Relaxed structures: W3Mo2C5

Biaxial strain was applied to W3Mo2C5 in the (100) plane. Positive strain is tensile. Indices refer to the conventional cell of the ordered crystal (Cm). On the hexagonal axes of the simpler crystal in which Mo and W aren't told apart, (100) is of the type {30-32}. The atoms and the rest of the lattice relaxed, so that the only stress is the imposed one.

W3Mo2C5 (Cm), -1.5% biaxial strain in the (100) plane, relaxed in PBEsol (VASP):
{"group": "Cm", "cell": {"a": 7.603, "b": 2.856, "c": 9.692, "beta": 107.29}, "sites": [["C", "2a", 0.0002, 0.5, 0.1671], ["C", "2a", 0.1008, 0, 0.567], ["C", "2a", 0.2003, 0.5, 0.9671], ["C", "2a", 0.3003, 0, 0.3666], ["C", "2a", 0.3999, 0.5, 0.7669], ["Mo", "2a", 0.0001, 0, 0.0002], ["Mo", "2a", 0.1004, 0.5, 0.4], ["W", "2a", 0.1997, 0, 0.8001], ["W", "2a", 0.299, 0.5, 0.1993], ["W", "2a", 0.3992, 0, 0.599]]}

W3Mo2C5 (Cm), -0.75% biaxial strain in the (100) plane, relaxed in PBEsol (VASP):
{"group": "Cm", "cell": {"a": 7.577, "b": 2.878, "c": 9.766, "beta": 107.49}, "sites": [["C", "2a", 0, 0.5, 0.167], ["C", "2a", 0.1006, 0, 0.5669], ["C", "2a", 0.2002, 0.5, 0.9669], ["C", "2a", 0.3002, 0, 0.3664], ["C", "2a", 0.3998, 0.5, 0.7667], ["Mo", "2a", 0.0003, 0, 0.0003], ["Mo", "2a", 0.1005, 0.5, 0.4002], ["W", "2a", 0.1999, 0, 0.8003], ["W", "2a", 0.2992, 0.5, 0.1995], ["W", "2a", 0.3993, 0, 0.5991]]}

W3Mo2C5 (Cm), +0.75% biaxial strain in the (100) plane, relaxed in PBEsol (VASP):
{"group": "Cm", "cell": {"a": 7.527, "b": 2.921, "c": 9.914, "beta": 107.88}, "sites": [["C", "2a", 0.1001, 0, 0.5668], ["C", "2a", 0.2, 0.5, 0.9666], ["C", "2a", 0.2998, 0, 0.3661], ["C", "2a", 0.3994, 0.5, 0.7663], ["C", "2a", 0.4995, 0, 0.1667], ["Mo", "2a", 0.0008, 0, 0.0006], ["Mo", "2a", 0.1009, 0.5, 0.4005], ["W", "2a", 0.2003, 0, 0.8006], ["W", "2a", 0.2996, 0.5, 0.1997], ["W", "2a", 0.3996, 0, 0.5994]]}

W3Mo2C5 (Cm), +1.5% biaxial strain in the (100) plane, relaxed in PBEsol (VASP):
{"group": "Cm", "cell": {"a": 7.503, "b": 2.943, "c": 9.988, "beta": 108.05}, "sites": [["C", "2a", 0.0998, 0, 0.5668], ["C", "2a", 0.1998, 0.5, 0.9665], ["C", "2a", 0.2996, 0, 0.366], ["C", "2a", 0.3992, 0.5, 0.7662], ["C", "2a", 0.4993, 0, 0.1667], ["Mo", "2a", 0.001, 0, 0.0006], ["Mo", "2a", 0.1011, 0.5, 0.4006], ["W", "2a", 0.2005, 0, 0.8007], ["W", "2a", 0.2998, 0.5, 0.1998], ["W", "2a", 0.3998, 0, 0.5995]]}

W3Mo2C5 (Cm), +1.5% biaxial strain in the (100) plane, other dimensions held, relaxed in PBEsol (VASP):
{"group": "Cm", "cell": {"a": 7.562, "b": 2.943, "c": 9.988, "beta": 107.94}, "sites": [["C", "2a", 0.1, 0, 0.5669], ["C", "2a", 0.2, 0.5, 0.9666], ["C", "2a", 0.2998, 0, 0.3661], ["C", "2a", 0.3993, 0.5, 0.7662], ["C", "2a", 0.4995, 0, 0.1668], ["Mo", "2a", 0.0009, 0, 0.0006], ["Mo", "2a", 0.101, 0.5, 0.4005], ["W", "2a", 0.2003, 0, 0.8006], ["W", "2a", 0.2996, 0.5, 0.1997], ["W", "2a", 0.3996, 0, 0.5994]]}
